Relaxed structures: In2GaSb3

In In2GaSb3, every Ga atom was replaced by B or Al. Each began in the structure of In2GaSb3, and the atoms and the lattice relaxed within its symmetry.

In2GaSb3 (I-4m2), relaxed in LDA (GPAW):
{"group": "I-4m2", "cell": {"a": 4.449, "c": 18.94}, "sites": [["Ga", "2a", 0, 0, 0], ["In", "4e", 0, 0, 0.3366], ["Sb", "2c", 0, 0.5, 0.25], ["Sb", "4f", 0, 0.5, 0.5763]]}

In2AlSb3 (I-4m2), relaxed in LDA (GPAW):
{"group": "I-4m2", "cell": {"a": 4.464, "c": 18.928}, "sites": [["Al", "2a", 0, 0, 0], ["In", "4e", 0, 0, 0.3363], ["Sb", "2c", 0, 0.5, 0.25], ["Sb", "4f", 0, 0.5, 0.5767]]}

In2AlSb3 (I-4m2), held on the lattice of In2GaSb3, relaxed in LDA (GPAW):
{"group": "I-4m2", "cell": {"a": 4.457, "c": 18.884}, "sites": [["Al", "2a", 0, 0, 0], ["In", "4e", 0, 0, 0.3363], ["Sb", "2c", 0, 0.5, 0.25], ["Sb", "4f", 0, 0.5, 0.5766]]}
